Relaxed structures: Ag2Al

Films of Ag2Al were cut with (001), (100), (110) or (101) faces. Each has the bulk's composition, and bare surfaces. Indices refer to the conventional cell of the ordered crystal (P4/nmm). On the cubic axes of the simpler crystal in which Al and Ag aren't told apart, (001) is of the type {100}, (100) is of the type {110}, (110) is of the type {100} and (101) is of the type {331}. The in-plane lattice was held at the bulk's, and all atoms relaxed.

Ag2Al (P4/nmm), relaxed in r2SCAN+rVV10:
{"group": "P4/nmm", "origin": 2, "cell": {"a": 2.847, "c": 12.244}, "sites": [["Ag", "2c", 0.25, 0.25, 0.2582], ["Ag", "2c", 0.25, 0.25, 0.9152], ["Al", "2c", 0.25, 0.25, 0.5819]]}

The (001) surface of Ag2Al (P4/nmm), 12.0 Å film, relaxed in r2SCAN:
6
Lattice="2.8575 0 0 0 2.8575 0 0 0 22.9867" pbc="T T F"
Al 0 1.429 6.31
Ag 1.429 0 8.319
Ag 0 1.429 10.446
Ag 1.429 0 12.54
Ag 0 1.429 14.668
Al 1.429 0 16.677

The (001) surface of Ag2Al (P4/nmm), 12.0 Å film, relaxed in PBEsol:
6
Lattice="2.8521 0 0 0 2.8521 0 0 0 22.9867" pbc="T T F"
Al 0 1.426 6.435
Ag 1.426 0 8.401
Ag 0 1.426 10.473
Ag 1.426 0 12.514
Ag 0 1.426 14.586
Al 1.426 0 16.552

The (001) surface of Ag2Al (P4/nmm), 12.0 Å film, relaxed in r2SCAN+rVV10:
6
Lattice="2.8442 0 0 0 2.8442 0 0 0 22.9867" pbc="T T F"
Al 0 1.422 6.333
Ag 1.422 0 8.347
Ag 0 1.422 10.456
Ag 1.422 0 12.531
Ag 0 1.422 14.64
Al 1.422 0 16.653

The (100) surface of Ag2Al (P4/nmm), 10.0 Å film, relaxed in r2SCAN:
21
Lattice="2.8575 0 0 0 12.3312 0 0 0 21.5906" pbc="T T F"
Ag 1.429 1.046 6.61
Al 1.429 5.207 6.592
Ag 1.429 9.101 6.594
Ag 0 3.212 7.826
Ag 0 11.258 7.858
Al 0 7.183 7.955
Ag 1.429 1.047 9.385
Al 1.429 5.142 9.385
Ag 1.429 9.139 9.393
Ag 0 3.192 10.795
Al 0 7.159 10.795
Ag 0 11.275 10.795
Ag 1.429 1.047 12.206
Al 1.429 5.142 12.206
Ag 1.429 9.139 12.198
Al 0 7.183 13.636
Ag 0 11.258 13.732
Ag 0 3.212 13.765
Ag 1.429 1.046 14.981
Al 1.429 5.207 14.998
Ag 1.429 9.101 14.996

The (100) surface of Ag2Al (P4/nmm), 10.0 Å film, relaxed in PBEsol:
21
Lattice="2.8521 0 0 0 12.0982 0 0 0 21.5906" pbc="T T F"
Al 1.426 5.064 6.54
Ag 1.426 1.005 6.627
Ag 1.426 8.977 6.571
Ag 0 3.127 7.839
Al 0 7.099 7.884
Ag 0 11.047 7.895
Ag 1.426 1.024 9.388
Al 1.426 5.019 9.357
Ag 1.426 8.969 9.388
Ag 0 3.126 10.795
Al 0 7.056 10.795
Ag 0 11.063 10.795
Ag 1.426 1.024 12.202
Al 1.426 5.019 12.233
Ag 1.426 8.969 12.202
Al 0 7.099 13.707
Ag 0 11.047 13.696
Ag 0 3.127 13.752
Ag 1.426 1.005 14.964
Ag 1.426 8.977 15.019
Al 1.426 5.064 15.05

The (100) surface of Ag2Al (P4/nmm), 10.0 Å film, relaxed in r2SCAN+rVV10:
21
Lattice="2.8442 0 0 0 12.2683 0 0 0 21.5906" pbc="T T F"
Ag 1.422 1.031 6.621
Al 1.422 5.163 6.584
Ag 1.422 9.081 6.6
Ag 0 3.181 7.846
Al 0 7.155 7.938
Ag 0 11.205 7.888
Ag 1.422 1.042 9.391
Al 1.422 5.115 9.379
Ag 1.422 9.095 9.397
Ag 0 3.173 10.795
Al 0 7.126 10.795
Ag 0 11.219 10.795
Ag 1.422 1.042 12.199
Al 1.422 5.115 12.211
Ag 1.422 9.095 12.194
Ag 0 3.181 13.745
Al 0 7.155 13.653
Ag 0 11.205 13.703
Ag 1.422 1.031 14.969
Al 1.422 5.163 15.006
Ag 1.422 9.081 14.99

The (110) surface of Ag2Al (P4/nmm), 8.1 Å film, relaxed in r2SCAN:
24
Lattice="12.3312 0 0 0 4.0411 0 0 0 19.0745" pbc="T T F"
Ag 1.061 1.01 6.53
Al 5.202 1.01 6.469
Ag 9.096 1.01 6.522
Ag 3.236 3.031 6.522
Al 7.129 3.031 6.469
Ag 11.27 3.031 6.53
Ag 3.217 1.01 8.519
Al 7.146 1.01 8.504
Ag 11.271 1.01 8.514
Ag 1.06 3.031 8.514
Al 5.185 3.031 8.504
Ag 9.115 3.031 8.519
Ag 1.06 1.01 10.56
Al 5.185 1.01 10.57
Ag 9.115 1.01 10.555
Ag 3.217 3.031 10.555
Al 7.146 3.031 10.57
Ag 11.271 3.031 10.56
Ag 11.27 1.01 12.544
Ag 1.061 3.031 12.544
Ag 3.236 1.01 12.553
Al 7.129 1.01 12.605
Al 5.202 3.031 12.605
Ag 9.096 3.031 12.553

The (110) surface of Ag2Al (P4/nmm), 8.1 Å film, relaxed in PBEsol:
24
Lattice="12.0982 0 0 0 4.0335 0 0 0 19.0745" pbc="T T F"
Al 5.049 1.008 6.432
Al 7.049 3.025 6.432
Ag 8.95 1.008 6.538
Ag 3.148 3.025 6.538
Ag 1.035 1.008 6.556
Ag 11.063 3.025 6.556
Ag 3.137 1.008 8.527
Al 7.041 1.008 8.507
Ag 11.065 1.008 8.523
Ag 1.033 3.025 8.523
Al 5.058 3.025 8.507
Ag 8.961 3.025 8.527
Ag 8.961 1.008 10.547
Ag 3.137 3.025 10.547
Ag 1.033 1.008 10.552
Al 5.058 1.008 10.568
Al 7.041 3.025 10.568
Ag 11.065 3.025 10.552
Ag 3.148 1.008 12.536
Ag 11.063 1.008 12.518
Ag 1.035 3.025 12.518
Ag 8.95 3.025 12.536
Al 7.049 1.008 12.642
Al 5.049 3.025 12.642

The (110) surface of Ag2Al (P4/nmm), 8.1 Å film, relaxed in r2SCAN+rVV10:
24
Lattice="12.2683 0 0 0 4.0223 0 0 0 19.0745" pbc="T T F"
Ag 1.051 1.006 6.539
Al 5.168 1.006 6.467
Ag 9.066 1.006 6.534
Ag 3.202 3.017 6.534
Al 7.101 3.017 6.467
Ag 11.217 3.017 6.539
Ag 3.191 1.006 8.526
Al 7.112 1.006 8.503
Ag 11.218 1.006 8.52
Ag 1.051 3.017 8.52
Al 5.156 3.017 8.503
Ag 9.077 3.017 8.526
Ag 9.077 1.006 10.549
Ag 3.191 3.017 10.549
Ag 1.051 1.006 10.554
Al 5.156 1.006 10.571
Al 7.112 3.017 10.571
Ag 11.218 3.017 10.554
Ag 3.202 1.006 12.541
Ag 11.217 1.006 12.535
Ag 1.051 3.017 12.535
Ag 9.066 3.017 12.541
Al 7.101 1.006 12.607
Al 5.168 3.017 12.607

The (101) surface of Ag2Al (P4/nmm), 11.1 Å film, relaxed in r2SCAN:
24
Lattice="12.6576 0 0 0 2.8575 0 0 0 23.2248" pbc="T T F"
Al 4.577 0 6.575
Ag 10.8 1.429 6.64
Ag 8.45 0 7.431
Ag 2.383 1.429 7.413
Ag 0 0 8.273
Al 6.257 1.429 8.281
Al 3.983 0 9.311
Ag 10.246 1.429 9.349
Ag 7.782 0 10.213
Ag 1.74 1.429 10.223
Ag 12.006 0 11.133
Al 5.576 1.429 11.141
Al 3.353 0 12.084
Ag 9.58 1.429 12.092
Ag 7.188 0 13.002
Ag 1.146 1.429 13.011
Ag 11.34 0 13.876
Al 4.946 1.429 13.913
Al 2.671 0 14.944
Ag 8.929 1.429 14.951
Ag 6.546 0 15.811
Ag 0.479 1.429 15.794
Ag 10.786 0 16.585
Al 4.352 1.429 16.65

The (101) surface of Ag2Al (P4/nmm), 11.1 Å film, relaxed in PBEsol:
24
Lattice="12.4298 0 0 0 2.8521 0 0 0 23.2248" pbc="T T F"
Al 4.502 0 6.572
Ag 10.674 1.426 6.658
Ag 8.363 0 7.449
Ag 2.337 1.426 7.428
Ag 0.013 0 8.317
Al 6.214 1.426 8.269
Al 3.901 0 9.31
Ag 10.083 1.426 9.352
Ag 7.673 0 10.214
Ag 1.697 1.426 10.23
Ag 11.781 0 11.144
Al 5.508 1.426 11.148
Al 3.26 0 12.077
Ag 9.417 1.426 12.081
Ag 7.071 0 12.995
Ag 1.095 1.426 13.011
Ag 11.115 0 13.873
Al 4.867 1.426 13.915
Ag 8.756 1.426 14.908
Al 2.554 0 14.956
Ag 6.431 0 15.796
Ag 0.405 1.426 15.776
Ag 10.524 0 16.566
Al 4.266 1.426 16.653

The (101) surface of Ag2Al (P4/nmm), 11.1 Å film, relaxed in r2SCAN+rVV10:
24
Lattice="12.5934 0 0 0 2.8442 0 0 0 23.2248" pbc="T T F"
Al 4.549 0 6.572
Ag 10.768 1.422 6.658
Ag 8.426 0 7.446
Ag 2.355 1.422 7.428
Ag 12.59 0 8.306
Al 6.234 1.422 8.283
Al 3.957 0 9.311
Ag 10.198 1.422 9.356
Ag 7.756 0 10.216
Ag 1.725 1.422 10.234
Ag 11.941 0 11.138
Al 5.55 1.422 11.138
Al 3.333 0 12.087
Ag 9.536 1.422 12.087
Ag 7.159 0 12.991
Ag 1.128 1.422 13.008
Ag 11.279 0 13.869
Al 4.927 1.422 13.914
Al 2.649 0 14.942
Ag 8.886 1.422 14.918
Ag 6.529 0 15.797
Ag 0.458 1.422 15.779
Ag 10.709 0 16.567
Al 4.335 1.422 16.653
